Computed properties of Al2BN2Sb (P3m1)

Al2BN2Sb was modelled from Al2BN2P (P3m1; itself made from AlN by substitution) by replacing P by Sb.

Structure relaxed by r2SCAN in the program VASP. Relaxed separately: PBEsol (GPAW) and the machine-learned potential MACE-MPA-0.

Computing times, on virtual CPUs of a shared AMD EPYC server
Method | k-points | One run
r2SCAN (VASP) | 12×12×2 | not given
r2SCAN (GPAW) | 12×12×2 | 5.5 min on 8 CPUs
PBEsol (GPAW) | 12×12×2 | 2.1 min on 8 CPUs
rSCAN (VASP) | 12×12×2 | not given
r2SCAN-L (VASP) | 12×12×2 | not given
HSE06 (VASP) | 12×12×2 | not given
HSEsol (VASP) | 12×12×2 | not given
MACE-MPA-0 | n/a | under 1 s on 1 CPU
One run is the wall time to compute the 12-atom cell from scratch, at fixed geometry with those k-points, plus any analysis of its bands, orbitals and charges, which differs between methods. HSE06 (VASP) takes its exact exchange from every second k-point along each axis. HSEsol (VASP) takes its exact exchange from every second k-point along each axis.

An atom moved by 1.0 Å as the cell relaxed, so its bonds may not be those that it was built with. A machine-learned potential finds that this structure, once disturbed, distorts and gains at least 123 meV per atom. The density of states is a broadened average over interpolated bands, and can be 20% or more from the value at the Fermi level itself.

The crystal is trigonal, P3m1 (No. 156), with a = 3.139 Å, c = 18.897 Å. Its sites are B 1b (1/3, 2/3, 0.4729), 1b (1/3, 2/3, 0.9008); N 1b (1/3, 2/3, 0.2382), 1a (0, 0, 0.1075), 1b (1/3, 2/3, 0.9807), 1a (0, 0, 0.8757); Al 1b (1/3, 2/3, 0.1369), 1a (0, 0, 0.2677), 1a (0, 0, 0.7719), 1a (0, 0, 0.0058); Sb 1b (1/3, 2/3, 0.5903), 1a (0, 0, 0.4115).

At 0 K, MACE-MPA-0 finds it unstable, with imaginary vibration at the zone centre (down to 185i cm⁻¹).

Property | r2SCAN | PBEsol | MACE-MPA-0
Formation energy (eV/atom) | −0.561 | −0.477 | −0.496
Volume per atom (Å³) | 13.44 | 13.14 | 13.20
Density of states within 0.4 eV of E_F (states/eV per atom) | 0.11 | 0.12 | n/a

It has no band gap in r2SCAN. It has none in HSE06 or HSEsol either.